Relaxed structures: Sc4GaN5

In Sc4GaN5, a fraction x of the Ga atoms was replaced by Y. Every composition used one cell of 20 atoms with 2 of these sites, and the atoms and the lattice relaxed.

Sc4GaN5 (C2/m), relaxed in PBEsol (VASP):
{"group": "C2/m", "cell": {"a": 5.442, "b": 3.143, "c": 12.796, "beta": 98.15}, "sites": [["Ga", "2a", 0, 0, 0], ["N", "2d", 0, 0.5, 0.5], ["N", "4i", 0.0985, 0, 0.2954], ["N", "4i", 0.1977, 0.5, 0.093], ["Sc", "4i", 0.1024, 0.5, 0.8072], ["Sc", "4i", 0.2008, 0, 0.6023]]}

Sc4YN5 (C2/m), relaxed in PBEsol (VASP):
{"group": "C2/m", "cell": {"a": 5.574, "b": 3.22, "c": 13.268, "beta": 98.03}, "sites": [["N", "2d", 0, 0.5, 0.5], ["N", "4i", 0.1017, 0, 0.3051], ["N", "4i", 0.2034, 0.5, 0.1101], ["Sc", "4i", 0.0975, 0.5, 0.7923], ["Sc", "4i", 0.1992, 0, 0.5975], ["Y", "2a", 0, 0, 0]]}
